Orthorhombic In2AlGaSb2As2 from first principles

In2AlGaSb2As2 was modelled from InGaPAs (Pmm2; itself made from InP by substitution) by replacing 50% of the Ga by Al in an ordered pattern, then replacing P by Sb.

The geometry is from PBEsol (420 eV cutoff) under symmetry constraints. Single-point runs followed with r2SCAN. Values from the machine-learned potential MACE-MPA-0 follow a separate relaxation.

Computing times, on virtual CPUs of a shared Intel Xeon (Granite Rapids) server
Method | k-points | One run
PBEsol | 8×8×8 | 3.8 min on 2 CPUs
r2SCAN | 8×8×8 | 4.1 min on 2 CPUs
MACE-MPA-0 | n/a | under 1 s on 1 CPU
One run is the wall time to compute the 8-atom cell from scratch, at fixed geometry with those k-points, plus any analysis of its bands, orbitals and charges, which differs between methods.

Band gap (eV): PBEsol gives 0.00, r2SCAN gives 0.29
Formation energy (eV/atom): PBEsol gives −0.153, MACE-MPA-0 gives −0.205
Volume per atom (Å³): PBEsol gives 28.39, MACE-MPA-0 gives 29.63
Bulk modulus (GPa): MACE-MPA-0 gives 50

It has no band gap in PBEsol.

At 0 K, MACE-MPA-0 finds no imaginary vibration in a supercell of 64 atoms.

data_In2AlGaSb2As2
_symmetry_space_group_name_H-M 'Fmm2'
_symmetry_Int_Tables_number 42
_cell_length_a 8.575
_cell_length_b 8.654
_cell_length_c 12.244
_cell_angle_alpha 90
_cell_angle_beta 90
_cell_angle_gamma 90
loop_
_atom_site_label
_atom_site_fract_x
_atom_site_fract_y
_atom_site_fract_z
Sb1 0 0.2494 0.1347
Al1 0 0 0.2603
Ga1 0 0 0.7563
As1 0.2513 0 0.3662
In1 0.25 0.25 0.4908

Al has 2 As at 2.51 and 2 Sb at 2.65 Å; In has 2 As at 2.65 and 2 Sb at 2.77 Å; Ga has 2 As at 2.52 and 2 Sb at 2.63 Å.